NbTiGe2Si2 (F222)

NbTiGe2Si2 was built from ZrTiGe2Si2 (F222; itself made from TiSi2 by substitution) by replacing Zr by Nb.

Our DFT code relaxed the cell in PBE, with our DFT code's soft PAW datasets, plane waves to 420 eV, Gaussian smearing of 0.1 eV. A copy was also relaxed with the machine-learned potential MACE-MPA-0.

Computing times, on virtual CPUs of a shared Intel Xeon (Granite Rapids) server
Method | k-points | One run
PBE (our DFT code) | 9×9×9 | 2.3 min on 1 CPU
LAK (VASP) | 9×9×9 | not given
MACE-MPA-0 | n/a | under 1 s on 1 CPU
One run is the wall time to compute the 6-atom cell from scratch, at fixed geometry with those k-points, plus any analysis of its bands, orbitals and charges, which differs between methods.

The density of states is a broadened average over interpolated bands, and can be 20% or more from the value at the Fermi level itself.

Orthorhombic, F222 (No. 22), with a = 4.941 Å, b = 8.541 Å, c = 8.743 Å
Si 8f (0, 0.156, 0)
Ti 4b (0, 0, 1/2)
Ge 8i (1/4, 0.087, 1/4)
Nb 4d (1/4, 1/4, 3/4)

At 0 K, PBE finds no imaginary vibration at the zone centre.

Property | PBE | MACE-MPA-0
Formation energy (eV/atom) | −0.451 | −0.472
Volume per atom (Å³) | 15.37 | 15.30
Bulk modulus (GPa) | 141 | 172
Density of states at E_F (states/eV per atom) | 0.29 | n/a
Shear modulus (GPa) | 106 | 117
Highest phonon at Γ (cm⁻¹) | 360 | 347

It has no band gap in PBE, and the states at the Fermi level are mainly Ti d and Nb d.